Relaxed structures: WCr3

One point defect at a time was put into WCr3: Cr vacancy (next to 8 Cr); B interstitial. The perfect cell has 32 atoms. Its lattice was held, and the atoms relaxed.

WCr3 (P4/mmm), spin-polarized, relaxed in r2SCAN (doubtful):
{"group": "P4/mmm", "cell": {"a": 4.228, "c": 2.989}, "sites": [["Cr", "1c", 0.5, 0.5, 0], ["Cr", "2e", 0, 0.5, 0.5], ["W", "1a", 0, 0, 0]]}

WCr3 (P4/mmm), spin-polarized, relaxed in PBEsol:
{"group": "P4/mmm", "cell": {"a": 4.117, "c": 2.928}, "sites": [["Cr", "1c", 0.5, 0.5, 0], ["Cr", "2e", 0, 0.5, 0.5], ["W", "1a", 0, 0, 0]]}

A neutral Cr vacancy (next to 8 Cr) in WCr3 (P4/mmm), 32-atom cell, spin-polarized, relaxed in r2SCAN (doubtful):
{"group": "I4/mmm", "cell": {"a": 8.456, "c": 11.956}, "sites": [["Cr", "2a", 0, 0, 0], ["Cr", "4c", 0, 0.5, 0], ["Cr", "4d", 0, 0.5, 0.25], ["Cr", "4e", 0, 0, 0.2485], ["Cr", "16n", 0, 0.249, 0.3752], ["Cr", "16n", 0, 0.2502, 0.1248], ["W", "8f", 0.25, 0.25, 0.25], ["W", "8h", 0.2482, 0.2482, 0.5]]}

A neutral Cr vacancy (next to 8 Cr) in WCr3 (P4/mmm), 32-atom cell, spin-polarized, relaxed in PBEsol:
{"group": "I4/mmm", "cell": {"a": 8.235, "c": 11.711}, "sites": [["Cr", "2b", 0, 0, 0.5], ["Cr", "4c", 0, 0.5, 0], ["Cr", "4d", 0, 0.5, 0.25], ["Cr", "4e", 0, 0, 0.2494], ["Cr", "16n", 0, 0.2489, 0.3762], ["Cr", "16n", 0, 0.2509, 0.1263], ["W", "8f", 0.25, 0.25, 0.25], ["W", "8h", 0.2471, 0.2471, 0]]}

A neutral B interstitial in WCr3 (P4/mmm), 32-atom cell, spin-polarized, relaxed in r2SCAN (doubtful):
{"group": "I4/mmm", "cell": {"a": 8.456, "c": 11.956}, "sites": [["B", "2b", 0, 0, 0.5], ["Cr", "4e", 0, 0, 0.1182], ["Cr", "4e", 0, 0, 0.3423], ["Cr", "8g", 0, 0.5, 0.1248], ["Cr", "8i", 0, 0.2521, 0], ["Cr", "8j", 0, 0.2476, 0.5], ["Cr", "16n", 0, 0.252, 0.2467], ["W", "16m", 0.2487, 0.2487, 0.3746]]}

A neutral B interstitial in WCr3 (P4/mmm), 32-atom cell, spin-polarized, relaxed in PBEsol:
{"group": "I4/mmm", "cell": {"a": 8.235, "c": 11.711}, "sites": [["B", "2a", 0, 0, 0], ["Cr", "4e", 0, 0, 0.1607], ["Cr", "4e", 0, 0, 0.3817], ["Cr", "8g", 0, 0.5, 0.1252], ["Cr", "8i", 0, 0.2504, 0], ["Cr", "8j", 0, 0.251, 0.5], ["Cr", "16n", 0, 0.2541, 0.2537], ["W", "16m", 0.249, 0.249, 0.1252]]}
